Relaxed structures: N3Cl

In N3Cl, every N atom was replaced by P or As. Each began in the structure of N3Cl, and the atoms and the lattice relaxed within its symmetry.

N3Cl (Cmc21), relaxed in r2SCAN+D3(BJ) (our DFT code) (doubtful):
{"group": "Cmc2_1", "cell": {"a": 5.565, "b": 11.609, "c": 4.201}, "sites": [["Cl", "4a", 0, 0.3933, 0.5326], ["N", "4a", 0, 0.0951, 0.481], ["N", "4a", 0, 0.182, 0.6011], ["N", "4a", 0, 0.2694, 0.7727]]}

N3Cl (Cmc21), relaxed in rVV10 (our DFT code):
{"group": "Cmc2_1", "cell": {"a": 5.591, "b": 11.516, "c": 4.126}, "sites": [["Cl", "4a", 0, 0.3972, 0.5311], ["N", "4a", 0, 0.0926, 0.4755], ["N", "4a", 0, 0.181, 0.6009], ["N", "4a", 0, 0.2694, 0.7798]]}

N3Cl (Cmc21), relaxed in LDA (VASP):
{"group": "Cmc2_1", "cell": {"a": 5.304, "b": 11.173, "c": 3.923}, "sites": [["Cl", "4a", 0, 0.4006, 0.5328], ["N", "4a", 0, 0.0902, 0.4723], ["N", "4a", 0, 0.1814, 0.6017], ["N", "4a", 0, 0.2722, 0.7805]]}

N3Cl (Cmc21), relaxed in vdW-DF3-opt2 (Quantum ESPRESSO):
{"group": "Cmc2_1", "cell": {"a": 5.567, "b": 11.523, "c": 4.108}, "sites": [["Cl", "4a", 0, 0.3971, 0.5315], ["N", "4a", 0, 0.0936, 0.4747], ["N", "4a", 0, 0.1821, 0.6007], ["N", "4a", 0, 0.2703, 0.7804]]}

N3Cl (Cmc21), relaxed in HSE06+D3(BJ) (our DFT code):
{"group": "Cmc2_1", "cell": {"a": 5.7, "b": 11.66, "c": 4.361}, "sites": [["Cl", "4a", 0, 0.3904, 0.5332], ["N", "4a", 0, 0.0961, 0.4876], ["N", "4a", 0, 0.1819, 0.6029], ["N", "4a", 0, 0.2695, 0.7636]]}

P3Cl (Cmc21), unstable to distortion according to a learned potential, relaxed in rVV10 (our DFT code):
{"group": "Cmc2_1", "cell": {"a": 5.676, "b": 13.229, "c": 4.557}, "sites": [["Cl", "4a", 0, 0.4059, 0.53], ["P", "4a", 0, 0.0181, 0.5698], ["P", "4a", 0, 0.178, 0.4547], ["P", "4a", 0, 0.2843, 0.8328]]}

P3Cl (Cmc21), unstable to distortion according to a learned potential, relaxed in LDA (VASP):
{"group": "Cmc2_1", "cell": {"a": 5.337, "b": 12.874, "c": 4.401}, "sites": [["Cl", "4a", 0, 0.4045, 0.5236], ["P", "4a", 0, 0.0163, 0.5663], ["P", "4a", 0, 0.1794, 0.4495], ["P", "4a", 0, 0.2851, 0.8479]]}

P3Cl (Cmc21), unstable to distortion according to a learned potential, relaxed in vdW-DF3-opt2 (Quantum ESPRESSO):
{"group": "Cmc2_1", "cell": {"a": 5.484, "b": 13.09, "c": 4.481}, "sites": [["Cl", "4a", 0, 0.4046, 0.5247], ["P", "4a", 0, 0.017, 0.5677], ["P", "4a", 0, 0.1789, 0.4516], ["P", "4a", 0, 0.2847, 0.8433]]}

P3Cl (Cmc21), unstable to distortion according to a learned potential, relaxed in HSE06+D3(BJ) (our DFT code):
{"group": "Cmc2_1", "cell": {"a": 5.328, "b": 13.103, "c": 4.306}, "sites": [["Cl", "4a", 0, 0.4013, 0.5221], ["P", "4a", 0, 0.0209, 0.5694], ["P", "4a", 0, 0.1795, 0.4497], ["P", "4a", 0, 0.2844, 0.8461]]}
